Relaxed structures: ScH2

In ScH2, every H atom was replaced by Cl, Br or I. Each began in the structure of ScH2, and the atoms and the lattice relaxed within its symmetry.

ScH2 (Fm-3m), relaxed in PBE (Quantum ESPRESSO):
{"group": "Fm-3m", "cell": {"a": 4.769}, "sites": [["H", "8c", 0.25, 0.25, 0.25], ["Sc", "4a", 0, 0, 0]]}

ScH2 (Fm-3m), relaxed in r2SCAN (GPAW):
{"group": "Fm-3m", "cell": {"a": 4.759}, "sites": [["H", "8c", 0.25, 0.25, 0.25], ["Sc", "4a", 0, 0, 0]]}

ScH2 (Fm-3m), relaxed in rev-vdW-DF2 (CP2K):
{"group": "Fm-3m", "cell": {"a": 4.755}, "sites": [["H", "8c", 0.25, 0.25, 0.25], ["Sc", "4a", 0, 0, 0]]}

ScCl2 (Fm-3m), relaxed in PBEsol (VASP):
{"group": "Fm-3m", "cell": {"a": 6.266}, "sites": [["Cl", "8c", 0.25, 0.25, 0.25], ["Sc", "4a", 0, 0, 0]]}

ScCl2 (Fm-3m), relaxed in PBE (Quantum ESPRESSO):
{"group": "Fm-3m", "cell": {"a": 6.391}, "sites": [["Cl", "8c", 0.25, 0.25, 0.25], ["Sc", "4a", 0, 0, 0]]}

ScCl2 (Fm-3m), relaxed in r2SCAN (GPAW):
{"group": "Fm-3m", "cell": {"a": 6.353}, "sites": [["Cl", "8c", 0.25, 0.25, 0.25], ["Sc", "4a", 0, 0, 0]]}

ScCl2 (Fm-3m), relaxed in rev-vdW-DF2 (CP2K):
{"group": "Fm-3m", "cell": {"a": 6.329}, "sites": [["Cl", "8c", 0.25, 0.25, 0.25], ["Sc", "4a", 0, 0, 0]]}

ScBr2 (Fm-3m), unstable to distortion according to a learned potential, relaxed in PBEsol (VASP):
{"group": "Fm-3m", "cell": {"a": 6.67}, "sites": [["Br", "8c", 0.25, 0.25, 0.25], ["Sc", "4a", 0, 0, 0]]}

ScBr2 (Fm-3m), unstable to distortion according to a learned potential, relaxed in PBE (Quantum ESPRESSO):
{"group": "Fm-3m", "cell": {"a": 6.807}, "sites": [["Br", "8c", 0.25, 0.25, 0.25], ["Sc", "4a", 0, 0, 0]]}

ScBr2 (Fm-3m), unstable to distortion according to a learned potential, relaxed in r2SCAN (GPAW):
{"group": "Fm-3m", "cell": {"a": 6.788}, "sites": [["Br", "8c", 0.25, 0.25, 0.25], ["Sc", "4a", 0, 0, 0]]}

ScBr2 (Fm-3m), unstable to distortion according to a learned potential, relaxed in rev-vdW-DF2 (CP2K):
{"group": "Fm-3m", "cell": {"a": 6.753}, "sites": [["Br", "8c", 0.25, 0.25, 0.25], ["Sc", "4a", 0, 0, 0]]}

ScI2 (Fm-3m), unstable to distortion according to a learned potential, relaxed in PBEsol (VASP):
{"group": "Fm-3m", "cell": {"a": 7.227}, "sites": [["I", "8c", 0.25, 0.25, 0.25], ["Sc", "4a", 0, 0, 0]]}

ScI2 (Fm-3m), unstable to distortion according to a learned potential, relaxed in PBE (Quantum ESPRESSO):
{"group": "Fm-3m", "cell": {"a": 7.38}, "sites": [["I", "8c", 0.25, 0.25, 0.25], ["Sc", "4a", 0, 0, 0]]}

ScI2 (Fm-3m), unstable to distortion according to a learned potential, relaxed in r2SCAN (GPAW):
{"group": "Fm-3m", "cell": {"a": 7.392}, "sites": [["I", "8c", 0.25, 0.25, 0.25], ["Sc", "4a", 0, 0, 0]]}

ScI2 (Fm-3m), unstable to distortion according to a learned potential, relaxed in rev-vdW-DF2 (CP2K):
{"group": "Fm-3m", "cell": {"a": 7.341}, "sites": [["I", "8c", 0.25, 0.25, 0.25], ["Sc", "4a", 0, 0, 0]]}
